Relaxed structures: Ti5Se4

The amount of Na in Ti5Se4 was varied, by putting it in place of one Ti atom (7-fold site) in cells of 27, 18 and 9 atoms. In each cell the atoms and the lattice relaxed.

Na substituting for Ti (7-fold site) in Ti5Se4 (I4/m), 6.67% Na, relaxed in r2SCAN:
27
Lattice="4.9396 -4.7819 5.3298 -4.9857 -4.827 5.3298 -4.9857 -4.827 -5.3298" pbc="T T T"
Se -4.309 -7.369 -1.855
Se -2.344 -4.216 -1.787
Se -7.491 -9.11 0
Se -0.657 -6.994 0
Na -6.184 -6.875 0
Ti -3.055 -6.031 0
Ti -8.026 -10.902 1.712
Ti -1.223 -1.882 1.697
Ti -1.948 -8.353 1.792
Ti 1.094 -7.725 1.823
Se -2.344 -4.216 1.787
Se -4.309 -7.369 1.855
Ti -3.892 -12.552 3.506
Se -2.65 -10.191 3.489
Ti -0.025 -9.587 3.471
Ti 3.038 -3.526 3.538
Se -0.635 -6.979 3.569
Ti -6.209 -6.709 3.633
Ti -3.041 -6.075 3.618
Ti -1.924 -8.387 5.33
Ti 1.167 -7.753 5.33
Se -4.398 -7.489 5.33
Se 2.265 -5.369 5.33
Ti 4.876 -4.812 5.33
Se -0.635 -6.979 7.09
Se -2.65 -10.191 7.171
Ti -0.025 -9.587 7.189

Na substituting for Ti (7-fold site) in Ti5Se4 (I4/m), 6.67% Na, relaxed in PBEsol:
27
Lattice="4.8559 -4.7557 5.2289 -4.9085 -4.8081 5.2289 -4.9085 -4.8081 -5.2289" pbc="T T T"
Se -4.276 -7.359 -1.822
Ti -4.894 -4.793 -1.805
Se -2.277 -4.23 -1.753
Se -7.328 -9.102 0
Se -0.62 -6.949 0
Na -6.134 -6.82 0
Ti -3.01 -6.015 0
Ti -7.907 -10.856 1.698
Ti -1.239 -1.875 1.671
Ti -1.921 -8.315 1.751
Ti 1.117 -7.688 1.78
Se -4.276 -7.359 1.822
Ti -4.894 -4.793 1.805
Se -2.277 -4.23 1.753
Ti -3.792 -12.496 3.449
Se -2.666 -10.111 3.422
Se -0.607 -6.943 3.502
Ti -2.998 -6.048 3.531
Ti 2.987 -3.507 3.477
Ti -6.148 -6.683 3.557
Ti -1.904 -8.347 5.229
Ti 1.187 -7.71 5.229
Se -4.349 -7.459 5.229
Se 2.199 -5.312 5.229
Ti 4.804 -4.779 5.229
Se -2.666 -10.111 7.036
Se -0.607 -6.943 6.956

Na substituting for Ti (7-fold site) in Ti5Se4 (I4/m), 6.67% Na, relaxed in r2SCAN+D3(BJ)-ATM:
27
Lattice="4.9067 -4.7582 5.2979 -4.9478 -4.7983 5.2979 -4.9478 -4.7983 -5.2979" pbc="T T T"
Se -4.294 -7.346 -1.842
Ti -4.929 -4.78 -1.843
Se -2.311 -4.206 -1.776
Se -7.406 -9.064 0
Se -0.631 -6.938 0
Na -6.151 -6.816 0
Ti -3.033 -6.009 0
Ti -7.966 -10.844 1.708
Ti -1.224 -1.873 1.69
Ti -1.93 -8.3 1.776
Ti 1.106 -7.681 1.809
Se -4.294 -7.346 1.842
Ti -4.929 -4.78 1.843
Se -2.311 -4.206 1.776
Ti -3.842 -12.479 3.489
Se -2.645 -10.124 3.47
Se -0.616 -6.929 3.548
Ti 3.018 -3.502 3.522
Ti -6.172 -6.671 3.608
Ti -3.018 -6.046 3.59
Ti -1.909 -8.336 5.298
Ti 1.176 -7.711 5.298
Se -4.372 -7.459 5.298
Se 2.239 -5.33 5.298
Ti 4.849 -4.785 5.298
Se -0.616 -6.929 7.048
Se -2.645 -10.124 7.126

Na substituting for Ti (7-fold site) in Ti5Se4 (I4/m), 6.67% Na, relaxed in HSE06:
27
Lattice="4.9035 -4.7377 5.2895 -4.9601 -4.7936 5.2895 -4.9601 -4.7936 -5.2895" pbc="T T T"
Se -4.323 -7.337 -1.854
Ti -4.928 -4.764 -1.87
Se -2.323 -4.217 -1.763
Se -7.451 -9.069 0
Se -0.62 -6.92 0
Na -6.179 -6.813 0
Ti -3.054 -6.044 0
Ti -7.988 -10.858 1.698
Ti -1.258 -1.881 1.684
Ti -1.942 -8.235 1.763
Ti 1.097 -7.654 1.828
Se -2.323 -4.217 1.763
Se -4.323 -7.337 1.854
Ti -4.928 -4.764 1.87
Se -2.644 -10.084 3.448
Ti -3.863 -12.447 3.461
Se -0.617 -6.911 3.548
Ti 3.019 -3.442 3.527
Ti -6.219 -6.675 3.605
Ti -3.027 -6.065 3.591
Ti -1.923 -8.296 5.289
Ti 1.187 -7.675 5.289
Se -4.401 -7.448 5.289
Se 2.237 -5.297 5.289
Ti 4.836 -4.78 5.289
Se -0.617 -6.911 7.031
Se -2.644 -10.084 7.131

Na substituting for Ti (7-fold site) in Ti5Se4 (I4/m), 10% Na, relaxed in r2SCAN:
18
Lattice="0.0027 -0.0017 7.1623 -4.9889 4.7218 -1.7935 -5.0982 -4.828 -1.7913" pbc="T T T"
Se -5.673 -2.215 -1.796
Ti -8.089 -1.289 -1.797
Se -2.637 -0.614 0.038
Se -7.421 0.539 0.004
Ti -6.189 2.823 -0.006
Ti -3.939 -2.891 0.133
Ti -0.069 -0.027 0.059
Ti -5.07 -4.799 1.743
Se -4.283 2.173 1.704
Se -5.751 -2.173 1.792
Ti -8.17 -1.331 1.791
Ti -1.885 1.259 1.772
Ti -3.987 -2.965 3.478
Se -2.602 -0.599 3.523
Se -7.639 0.46 3.573
Na -6.192 2.598 3.559
Ti -1.881 1.215 5.386
Se -4.296 2.145 5.452

Na substituting for Ti (7-fold site) in Ti5Se4 (I4/m), 10% Na, relaxed in PBEsol:
18
Lattice="0.0017 0.0005 7.0287 -4.9062 4.6898 -1.758 -5.0268 -4.8101 -1.7586" pbc="T T T"
Se -5.566 -2.202 -1.761
Ti -7.972 -1.302 -1.754
Se -2.636 -0.579 0.042
Ti -9.908 -0.098 -0.033
Ti -0.06 -0.022 0.04
Se -7.286 0.502 0.005
Ti -6.131 2.797 0.002
Ti -3.843 -2.888 0.1
Ti -1.858 1.245 1.738
Se -4.244 2.135 1.669
Se -5.638 -2.171 1.755
Ti -8.049 -1.344 1.752
Ti -3.876 -2.935 3.429
Se -2.602 -0.566 3.461
Se -7.48 0.414 3.502
Na -6.13 2.601 3.502
Ti -1.852 1.211 5.285
Se -4.251 2.119 5.361

Na substituting for Ti (7-fold site) in Ti5Se4 (I4/m), 10% Na, relaxed in r2SCAN+D3(BJ)-ATM:
18
Lattice="0.0028 -0.0003 7.1187 -4.9515 4.6988 -1.7818 -5.0556 -4.8006 -1.7815" pbc="T T T"
Se -5.613 -2.187 -1.787
Ti -8.029 -1.29 -1.786
Se -2.632 -0.596 0.037
Se -7.348 0.524 0.003
Ti -6.16 2.806 -0.005
Ti -3.89 -2.874 0.124
Ti -0.064 -0.025 0.055
Ti -5.029 -4.773 1.733
Se -4.269 2.146 1.698
Se -5.688 -2.147 1.78
Ti -8.106 -1.329 1.78
Ti -1.871 1.257 1.762
Ti -3.931 -2.938 3.46
Se -2.602 -0.586 3.504
Na -6.158 2.609 3.541
Se -7.551 0.451 3.551
Ti -1.867 1.216 5.352
Se -4.281 2.119 5.417

Na substituting for Ti (7-fold site) in Ti5Se4 (I4/m), 10% Na, relaxed in HSE06:
18
Lattice="0.0044 0.004 7.107 -4.9388 4.6658 -1.7771 -5.084 -4.8127 -1.7825" pbc="T T T"
Se -5.61 -2.208 -1.788
Ti -8.054 -1.35 -1.801
Se -2.621 -0.594 0.04
Se -7.369 0.465 0
Ti -6.189 2.745 -0.012
Ti -0.07 -0.036 0.089
Ti -3.897 -2.847 0.16
Ti -5.053 -4.773 1.695
Se -4.265 2.121 1.687
Se -5.706 -2.141 1.777
Ti -8.137 -1.402 1.784
Ti -1.845 1.284 1.763
Ti -3.945 -2.929 3.426
Se -2.593 -0.583 3.492
Se -7.589 0.407 3.54
Na -6.159 2.556 3.531
Ti -1.845 1.25 5.346
Se -4.282 2.08 5.421

Na substituting for Ti (7-fold site) in Ti5Se4 (I4/m), 20% Na, relaxed in r2SCAN (doubtful):
9
Lattice="0 0 3.6266 5.2371 -4.652 1.8133 5.5911 4.9561 -1.8133" pbc="T T T"
Se 2.507 0.733 0
Na 4.389 2.615 0
Ti 5.234 -4.643 1.813
Se 4.494 -2.013 1.813
Ti 2.112 -1.053 1.813
Ti 8.845 1.495 1.813
Se 6.53 2.522 1.813
Ti 6.2 -2.8 3.627
Se 8.239 -0.293 3.627

Na substituting for Ti (7-fold site) in Ti5Se4 (I4/m), 20% Na, relaxed in PBEsol:
9
Lattice="0 0 3.5646 5.2068 -4.5265 1.7823 5.5474 4.8096 -1.7823" pbc="T T T"
Ti 10.729 0.288 0
Se 2.451 0.721 0
Na 4.377 2.491 0
Se 4.487 -1.916 1.782
Ti 2.083 -1.047 1.782
Ti 8.807 1.44 1.782
Se 6.471 2.382 1.782
Ti 6.226 -2.604 3.565
Se 8.141 -0.338 3.565

Na substituting for Ti (7-fold site) in Ti5Se4 (I4/m), 20% Na, relaxed in r2SCAN+D3(BJ)-ATM:
9
Lattice="0 0 3.6102 5.2065 -4.5902 1.8051 5.4809 4.803 -1.8051" pbc="T T T"
Ti 10.663 0.224 0
Se 2.473 0.702 0
Na 4.328 2.526 0
Se 4.478 -1.964 1.805
Ti 2.078 -1.063 1.805
Ti 8.73 1.377 1.805
Se 6.398 2.359 1.805
Ti 6.213 -2.686 3.61
Se 8.074 -0.411 3.61

Na substituting for Ti (7-fold site) in Ti5Se4 (I4/m), 20% Na, relaxed in HSE06 (doubtful: this method may have relaxed the cell to another structure than the given one):
9
Lattice="0 0 3.5903 5.3088 -4.5844 1.7951 5.9141 5.1616 -1.7951" pbc="T T T"
Ti 0.046 0.006 0
Se 2.574 0.78 0
Na 4.585 2.7 0
Se 4.559 -1.961 1.795
Ti 2.128 -1.06 1.795
Ti 9.202 1.85 1.795
Se 6.848 2.731 1.795
Ti 6.224 -2.801 3.59
Se 8.725 0.063 3.59
